Relaxed structures: Ba2AuGa3Ge4

One point defect at a time was put into Ba2AuGa3Ge4: Ga vacancy (5-fold site); Au-on-Ga antisite (5-fold site). The perfect cell has 40 atoms. Its lattice was held, and the atoms relaxed.

A neutral Ga vacancy (5-fold site) in Ba2AuGa3Ge4 (P-4m2), 40-atom cell, relaxed in r2SCAN:
39
Lattice="-9.4471 0 0 0 -9.4471 0 -4.7236 4.7236 10.2398" pbc="T T T"
Ga -7.126 -7.085 0
Ga -2.321 -7.085 0
Au -4.724 -4.681 0.008
Ga -7.017 -2.362 0.021
Ga -2.431 -2.362 0.021
Au -4.724 -0.042 0.008
Ge -7.099 -4.726 1.291
Ge -2.348 -4.726 1.291
Ge -7.099 0.002 1.291
Ge -2.348 0.002 1.291
Ba -4.724 -7.085 2.51
Ba -9.447 -2.362 2.507
Ba -9.447 -7.085 2.611
Ba -4.724 -2.362 2.558
Ga -7.106 -4.748 3.868
Ga -2.341 -4.748 3.868
Ga -7.106 0.024 3.868
Ga -2.341 0.024 3.868
Ge -4.724 -4.745 5.104
Ge -11.781 -2.362 5.107
Ge -7.114 -2.362 5.107
Ge -4.724 0.021 5.104
Ge -11.808 2.362 5.138
Ge -7.086 2.362 5.138
Ge -9.447 -4.726 5.153
Ge -9.447 0.002 5.153
Ga -4.724 -2.362 6.335
Ga -9.447 -2.362 6.374
Ga -4.724 2.362 6.365
Ba -11.774 -4.759 7.692
Ba -7.121 -4.759 7.692
Ba -11.774 0.035 7.692
Ba -7.121 0.035 7.692
Ge -4.724 -2.362 8.907
Ge -9.447 2.362 8.888
Ge -9.447 -2.362 8.991
Ge -4.724 2.362 8.974
Au -4.724 -4.704 10.232
Au -4.724 -0.02 10.232

A neutral Ga vacancy (5-fold site) in Ba2AuGa3Ge4 (P-4m2), 40-atom cell, relaxed in PBEsol:
39
Lattice="-9.3492 0 0 0 -9.3492 0 -4.6746 4.6746 10.1482" pbc="T T T"
Ga -7.021 -7.012 0.006
Ga -2.329 -7.012 0.006
Au -4.675 -4.613 0
Au -4.675 -0.061 0
Ge -7.018 -4.67 1.272
Ge -2.331 -4.67 1.272
Ge -7.018 -0.005 1.272
Ge -2.331 -0.005 1.272
Ba -9.349 -7.012 2.521
Ba -4.675 -7.012 2.524
Ba -9.349 -2.337 2.502
Ba -4.675 -2.337 2.554
Ga -7.042 -4.707 3.831
Ga -2.307 -4.707 3.831
Ga -7.042 0.032 3.831
Ga -2.307 0.032 3.831
Ge -4.675 -4.709 5.057
Ge -11.646 -2.337 5.056
Ge -7.053 -2.337 5.056
Ge -4.675 0.034 5.057
Ge -11.568 2.337 5.142
Ge -7.13 2.337 5.142
Ge -9.349 -4.791 5.152
Ge -9.349 0.117 5.152
Ga -9.349 -2.337 6.312
Ga -4.675 -2.337 6.278
Ga -4.675 2.337 6.312
Ba -11.676 -4.683 7.628
Ba -7.023 -4.683 7.628
Ba -11.676 0.008 7.628
Ba -7.023 0.008 7.628
Ge -9.349 2.337 8.683
Ge -4.675 -2.337 8.85
Ge -9.349 -2.337 8.902
Ge -4.675 2.337 8.903
Au -4.675 -4.671 10.142
Au -4.675 -0.004 10.142
Ga -11.582 2.337 10.14
Ga -7.116 2.337 10.14

A neutral Au-on-Ga antisite (5-fold site) in Ba2AuGa3Ge4 (P-4m2), 40-atom cell, relaxed in r2SCAN:
40
Lattice="-9.4471 0 0 0 -9.4471 0 -4.7236 4.7236 10.2398" pbc="T T T"
Ga -7.104 -7.085 0.01
Ga -2.344 -7.085 0.01
Au -9.447 -4.726 0.01
Au -4.724 -4.713 0.001
Ga -7.056 -2.362 0.003
Ga -2.391 -2.362 0.003
Au -9.447 0.003 0.01
Au -4.724 -0.011 0.001
Ge -7.086 -4.719 1.293
Ge -2.361 -4.719 1.293
Ge -7.086 -0.004 1.293
Ge -2.361 -0.004 1.293
Ba -4.724 -7.085 2.537
Ba -9.447 -2.362 2.532
Ba -4.724 -2.362 2.522
Ba -9.447 -7.085 2.592
Ga -7.083 -4.719 3.862
Ga -2.364 -4.719 3.862
Ga -7.083 -0.005 3.862
Ga -2.364 -0.005 3.862
Ge -7.083 -7.085 5.107
Ge -2.364 -7.085 5.107
Ge -9.447 -4.714 5.118
Ge -4.724 -4.705 5.116
Ge -7.076 -2.362 5.119
Ge -2.371 -2.362 5.119
Ge -9.447 -0.01 5.118
Ge -4.724 -0.018 5.116
Au -9.447 2.362 6.326
Ga -9.447 -2.362 6.375
Ga -4.724 -2.362 6.378
Ga -4.724 2.362 6.369
Ba -11.796 -4.734 7.705
Ba -7.098 -4.734 7.705
Ba -11.796 0.01 7.705
Ba -7.098 0.01 7.705
Ge -9.447 2.362 8.925
Ge -9.447 -2.362 8.966
Ge -4.724 -2.362 8.952
Ge -4.724 2.362 8.957

A neutral Au-on-Ga antisite (5-fold site) in Ba2AuGa3Ge4 (P-4m2), 40-atom cell, relaxed in PBEsol:
40
Lattice="-9.3492 0 0 0 -9.3492 0 -4.6746 4.6746 10.1482" pbc="T T T"
Ga -7.024 -7.012 0.014
Ga -2.325 -7.012 0.014
Au -9.349 -4.677 0.008
Au -4.675 -4.663 0.001
Au -9.349 0.002 0.008
Au -4.675 -0.012 0.001
Ge -7.011 -4.669 1.275
Ge -2.339 -4.669 1.275
Ge -7.011 -0.005 1.275
Ge -2.339 -0.005 1.275
Ba -4.675 -7.012 2.523
Ba -9.349 -2.337 2.512
Ba -4.675 -2.337 2.504
Ba -9.349 -7.012 2.571
Ga -7.011 -4.671 3.823
Ga -2.338 -4.671 3.823
Ga -7.011 -0.004 3.823
Ga -2.338 -0.004 3.823
Ge -7.012 -7.012 5.061
Ge -2.337 -7.012 5.061
Ge -9.349 -4.665 5.073
Ge -4.675 -4.656 5.071
Ge -7.004 -2.337 5.072
Ge -2.345 -2.337 5.072
Ge -9.349 -0.009 5.073
Ge -4.675 -0.018 5.071
Ga -9.349 -2.337 6.325
Ga -4.675 -2.337 6.329
Au -9.349 2.337 6.274
Ga -4.675 2.337 6.317
Ba -11.677 -4.68 7.633
Ba -7.021 -4.68 7.633
Ba -11.677 0.005 7.633
Ba -7.021 0.005 7.633
Ge -9.349 2.337 8.836
Ge -9.349 -2.337 8.891
Ge -4.675 -2.337 8.883
Ge -4.675 2.337 8.884
Ga -11.656 2.337 10.146
Ga -7.043 2.337 10.146
